Relaxed structures: Si3N4

In Si3N4, one N atom in 16 (site 1 of 4) was replaced by C, O or S. All runs used one cell of 28 atoms, in which the atoms and the lattice relaxed.

O substituting for N (site 1 of 4) in Si3N4 (P31c), 1 in 16, relaxed in PBEsol (VASP):
28
Lattice="0.0131 0.0019 5.6653 7.806 0.0157 0.0181 -3.8894 6.7505 -0.0068" pbc="T T T"
N -0.011 4.512 0.787
Si 1.365 3.508 1.05
Si -1.59 3.852 1.118
Si 0.235 6.204 1.116
N 2.643 4.657 1.309
N -1.42 6.735 1.34
N 6.564 2.165 1.356
O 1.141 2.695 2.621
N -2.186 4.428 2.665
N 1.05 6.435 2.662
Si -0.345 1.668 2.76
Si 2.587 5.609 2.768
Si -2.242 6.174 2.778
N 3.911 6.737 2.776
N 3.962 2.244 3.658
Si 4.148 0.544 3.965
Si 2.388 2.891 3.98
Si 5.292 3.312 3.974
N 2.488 0.03 4.178
N 6.583 2.151 4.191
N 2.723 4.601 4.171
N 4.961 0.298 5.501
N 1.742 2.333 5.516
N 5.095 4.148 5.506
N 0.016 0.022 5.605
Si 1.654 0.593 5.612
Si 6.485 1.151 5.62
Si 3.618 5.077 5.597

S substituting for N (site 1 of 4) in Si3N4 (P31c), 1 in 16, spin-polarized, relaxed in PBEsol (VASP):
28
Lattice="0.0888 0.0102 5.7047 7.9057 0.0999 0.1229 -3.8671 6.798 -0.0487" pbc="T T T"
N 0.04 4.593 0.783
Si 1.467 3.669 0.944
Si -1.556 3.909 1.105
Si 0.294 6.291 1.149
N -1.374 6.782 1.337
N 6.526 2.272 1.399
N 2.755 4.767 1.362
S 1.38 2.41 2.616
Si -0.502 1.54 2.657
N -2.11 4.483 2.677
N 1.146 6.519 2.709
Si -2.182 6.25 2.813
Si 2.693 5.674 2.856
N 4.014 6.787 2.876
N 4.164 2.332 3.815
Si 4.234 0.598 4.075
Si 2.673 3.091 4.133
Si 5.484 3.436 4.089
N 2.566 0.072 4.262
N 6.708 2.207 4.266
N 2.929 4.783 4.331
N 1.894 2.435 5.518
N 5.083 0.342 5.607
N 5.319 4.316 5.615
N 0.086 0.083 5.667
Si 1.73 0.69 5.712
Si 6.601 1.239 5.71
Si 3.857 5.268 5.732
